Relaxed structures: Ta3Fe

One point defect at a time was put into Ta3Fe: Fe vacancy; Ta-on-Fe antisite. The perfect cell has 32 atoms. Its lattice was held, and the atoms relaxed.

Ta3Fe (Pm-3n), relaxed in BEEF-vdW (VASP):
{"group": "Pm-3n", "cell": {"a": 5.086}, "sites": [["Fe", "2a", 0, 0, 0], ["Ta", "6d", 0, 0.25, 0.5]]}

A neutral Fe vacancy in Ta3Fe (Pm-3n), 32-atom cell, relaxed in r2SCAN (our DFT code):
{"group": "Im-3", "cell": {"a": 10.096}, "sites": [["Fe", "6b", 0, 0, 0.5], ["Fe", "8c", 0.25, 0.25, 0.25], ["Ta", "24g", 0, 0.1256, 0.2556], ["Ta", "24g", 0, 0.3745, 0.2502]]}

A neutral Fe vacancy in Ta3Fe (Pm-3n), 32-atom cell, relaxed in PBEsol (our DFT code):
{"group": "Im-3", "cell": {"a": 10.046}, "sites": [["Fe", "6b", 0, 0, 0.5], ["Fe", "8c", 0.25, 0.25, 0.25], ["Ta", "24g", 0, 0.1256, 0.2549], ["Ta", "24g", 0, 0.3746, 0.2501]]}

A neutral Fe vacancy in Ta3Fe (Pm-3n), 32-atom cell, relaxed in BEEF-vdW (VASP):
{"group": "Im-3", "cell": {"a": 10.171}, "sites": [["Fe", "6b", 0, 0, 0.5], ["Fe", "8c", 0.25, 0.25, 0.25], ["Ta", "24g", 0, 0.1256, 0.2548], ["Ta", "24g", 0, 0.3747, 0.2502]]}

A neutral Ta-on-Fe antisite in Ta3Fe (Pm-3n), 32-atom cell, relaxed in r2SCAN (our DFT code):
{"group": "Im-3", "cell": {"a": 10.096}, "sites": [["Fe", "6b", 0, 0, 0.5], ["Fe", "8c", 0.25, 0.25, 0.25], ["Ta", "2a", 0, 0, 0], ["Ta", "24g", 0, 0.127, 0.2546], ["Ta", "24g", 0, 0.3759, 0.2497]]}

A neutral Ta-on-Fe antisite in Ta3Fe (Pm-3n), 32-atom cell, relaxed in PBEsol (our DFT code):
{"group": "Im-3", "cell": {"a": 10.046}, "sites": [["Fe", "6b", 0, 0, 0.5], ["Fe", "8c", 0.25, 0.25, 0.25], ["Ta", "2a", 0, 0, 0], ["Ta", "24g", 0, 0.1267, 0.2548], ["Ta", "24g", 0, 0.3757, 0.2499]]}

A neutral Ta-on-Fe antisite in Ta3Fe (Pm-3n), 32-atom cell, relaxed in BEEF-vdW (VASP):
{"group": "Im-3", "cell": {"a": 10.171}, "sites": [["Fe", "6b", 0, 0, 0.5], ["Fe", "8c", 0.25, 0.25, 0.25], ["Ta", "2a", 0, 0, 0], ["Ta", "24g", 0, 0.1267, 0.2545], ["Ta", "24g", 0, 0.3758, 0.2497]]}
